Relaxed structures: AgAlSe2

The amount of Na in AgAlSe2 was varied, by putting it in place of one Al atom in cells of 40 and 16 atoms. In each cell the atoms and the lattice relaxed.

AgAlSe2 (I-42d), relaxed in HISS:
{"group": "I-42d", "cell": {"a": 5.997, "c": 10.92}, "sites": [["Ag", "4a", 0, 0, 0], ["Al", "4b", 0, 0, 0.5], ["Se", "8d", 0.2099, 0.75, 0.625]]}

Na substituting for Al in AgAlSe2 (I-42d), 10% Na, relaxed in r2SCAN:
{"group": "I-4", "cell": {"a": 13.371, "c": 11.185}, "sites": [["Ag", "2b", 0, 0, 0.5], ["Ag", "2d", 0, 0.5, 0.75], ["Ag", "8g", 0.0937, 0.7974, 0.2346], ["Ag", "8g", 0.1032, 0.2966, 0.989], ["Al", "2a", 0, 0, 0], ["Al", "8g", 0.106, 0.8026, 0.7472], ["Al", "8g", 0.1064, 0.2966, 0.5107], ["Na", "2c", 0, 0.5, 0.25], ["Se", "8g", 0.0307, 0.1403, 0.8715], ["Se", "8g", 0.0413, 0.6678, 0.6296], ["Se", "8g", 0.0601, 0.6475, 0.0972], ["Se", "8g", 0.0622, 0.16, 0.378], ["Se", "8g", 0.2467, 0.7477, 0.8653]]}

Na substituting for Al in AgAlSe2 (I-42d), 10% Na, relaxed in PBEsol:
{"group": "I-4", "cell": {"a": 13.177, "c": 11.246}, "sites": [["Ag", "2b", 0, 0, 0.5], ["Ag", "2d", 0, 0.5, 0.75], ["Ag", "8g", 0.0936, 0.797, 0.2355], ["Ag", "8g", 0.1044, 0.2962, 0.9883], ["Al", "2a", 0, 0, 0], ["Al", "8g", 0.1062, 0.8026, 0.7475], ["Al", "8g", 0.1065, 0.2965, 0.5103], ["Na", "2c", 0, 0.5, 0.25], ["Se", "8g", 0.0338, 0.1416, 0.8711], ["Se", "8g", 0.0426, 0.6648, 0.6295], ["Se", "8g", 0.0582, 0.6497, 0.0972], ["Se", "8g", 0.059, 0.1586, 0.3777], ["Se", "8g", 0.2492, 0.2504, 0.6341]]}

Na substituting for Al in AgAlSe2 (I-42d), 10% Na, relaxed in HSE06:
{"group": "I-4", "cell": {"a": 13.404, "c": 11.222}, "sites": [["Ag", "2b", 0, 0, 0.5], ["Ag", "2d", 0, 0.5, 0.75], ["Ag", "8g", 0.0947, 0.7984, 0.2347], ["Ag", "8g", 0.1031, 0.297, 0.9903], ["Al", "2a", 0, 0, 0], ["Al", "8g", 0.1061, 0.8021, 0.747], ["Al", "8g", 0.1064, 0.296, 0.5104], ["Na", "2c", 0, 0.5, 0.25], ["Se", "8g", 0.0297, 0.1408, 0.8723], ["Se", "8g", 0.0408, 0.6681, 0.6291], ["Se", "8g", 0.0612, 0.6484, 0.0974], ["Se", "8g", 0.0628, 0.16, 0.3774], ["Se", "8g", 0.246, 0.7472, 0.8654]]}

Na substituting for Al in AgAlSe2 (I-42d), 25% Na, spin-polarized, relaxed in r2SCAN:
16
Lattice="-2.9293 2.9844 5.8244 2.9293 -2.9844 5.8244 5.9086 6.0186 0" pbc="T T T"
Ag 0.012 2.997 3.02
Ag 5.896 3.022 2.975
Se 4.423 4.706 4.295
Se 1.299 1.381 4.616
Ag 2.878 -2.921 5.756
Ag 3.006 2.945 5.756
Al 0.182 5.992 5.848
Al 5.751 6.02 5.848
Se 1.61 4.633 7.13
Se 4.324 7.379 7.13
Se 4.67 1.466 7.279
Se 7.122 4.577 7.279
Na 0.012 2.997 8.682
Al 5.896 3.022 8.667
Se 4.44 4.321 10.119
Se 1.655 1.628 10.44

Na substituting for Al in AgAlSe2 (I-42d), 25% Na, spin-polarized, relaxed in PBEsol:
16
Lattice="-2.8762 2.9572 5.8716 2.8762 -2.9572 5.8716 5.7685 5.9313 0" pbc="T T T"
Ag 5.764 2.97 2.984
Ag 0.004 2.961 3.053
Se 4.328 4.603 4.329
Se 1.282 1.396 4.647
Ag 2.977 2.891 5.81
Ag 8.552 3.048 5.81
Al 0.161 5.918 5.902
Al 5.615 5.936 5.902
Se 1.61 4.559 7.168
Se 4.166 7.295 7.168
Se 4.524 1.421 7.352
Se 7.005 4.519 7.352
Na 0.004 2.961 8.748
Al 5.764 2.97 8.747
Se 4.325 4.294 10.201
Se 1.602 1.57 10.518
